Relaxed structures: Hf2CrSi2

Films of Hf2CrSi2 with (100) faces were cut to different thicknesses. Each has the bulk's composition, and bare surfaces. Indices refer to the conventional cell of the ordered crystal (P4/mbm). The in-plane lattice was held at the bulk's, and all atoms relaxed.

The (100) surface of Hf2CrSi2 (P4/mbm), 6.4 Å film, spin-polarized, relaxed in PBEsol:
10
Lattice="6.4164 0 0 0 3.8019 0 0 0 18.4381" pbc="T T F"
Hf 5.152 0 6.627
Si 0.821 1.901 6.605
Cr 3.252 1.901 7.681
Si 5.627 1.901 8.416
Hf 1.189 0 8.627
Hf 4.397 0 9.811
Si 2.419 1.901 10.022
Cr 0.043 1.901 10.758
Hf 1.944 0 11.811
Si 4.029 1.901 11.833

The (100) surface of Hf2CrSi2 (P4/mbm), 9.6 Å film, spin-polarized, relaxed in PBEsol:
15
Lattice="6.4164 0 0 0 3.8019 0 0 0 21.6464" pbc="T T F"
Hf 5.157 0 6.625
Si 0.826 1.901 6.595
Cr 3.255 1.901 7.668
Si 5.653 1.901 8.44
Hf 1.168 0 8.605
Hf 4.366 0 9.709
Si 2.336 1.901 9.995
Cr 0 1.901 10.823
Si 4.08 1.901 11.652
Hf 2.051 0 11.938
Hf 5.249 0 13.041
Si 0.763 1.901 13.206
Cr 3.162 1.901 13.979
Hf 1.259 0 15.021
Si 5.59 1.901 15.052

The (100) surface of Hf2CrSi2 (P4/mbm), 12.8 Å film, spin-polarized, relaxed in PBEsol:
20
Lattice="6.4164 0 0 0 3.8019 0 0 0 24.8546" pbc="T T F"
Hf 5.143 0 6.623
Si 0.823 1.901 6.594
Cr 3.25 1.901 7.666
Si 5.646 1.901 8.433
Hf 1.16 0 8.608
Hf 4.375 0 9.709
Si 2.341 1.901 9.987
Cr 6.414 1.901 10.815
Si 4.053 1.901 11.67
Hf 2.087 0 11.926
Hf 5.295 0 12.929
Si 0.845 1.901 13.184
Cr 3.205 1.901 14.04
Si 5.549 1.901 14.867
Hf 1.167 0 15.145
Hf 4.368 0 16.246
Si 2.437 1.901 16.422
Cr 0.041 1.901 17.188
Hf 1.935 0 18.231
Si 4.031 1.901 18.26

The (100) surface of Hf2CrSi2 (P4/mbm), 16.0 Å film, spin-polarized, relaxed in PBEsol:
25
Lattice="6.4164 0 0 0 3.8019 0 0 0 28.0629" pbc="T T F"
Hf 5.143 0 6.621
Si 0.826 1.901 6.592
Cr 3.25 1.901 7.664
Si 5.648 1.901 8.43
Hf 1.162 0 8.603
Hf 4.377 0 9.708
Si 2.34 1.901 9.984
Cr 6.412 1.901 10.814
Si 4.053 1.901 11.665
Hf 2.089 0 11.924
Hf 5.288 0 12.926
Si 0.841 1.901 13.176
Cr 3.208 1.901 14.031
Si 5.575 1.901 14.886
Hf 1.129 0 15.136
Hf 4.328 0 16.139
Si 2.364 1.901 16.398
Cr 0.005 1.901 17.248
Si 4.076 1.901 18.079
Hf 2.039 0 18.355
Hf 5.255 0 19.46
Si 0.769 1.901 19.633
Cr 3.166 1.901 20.399
Hf 1.273 0 21.442
Si 5.591 1.901 21.471
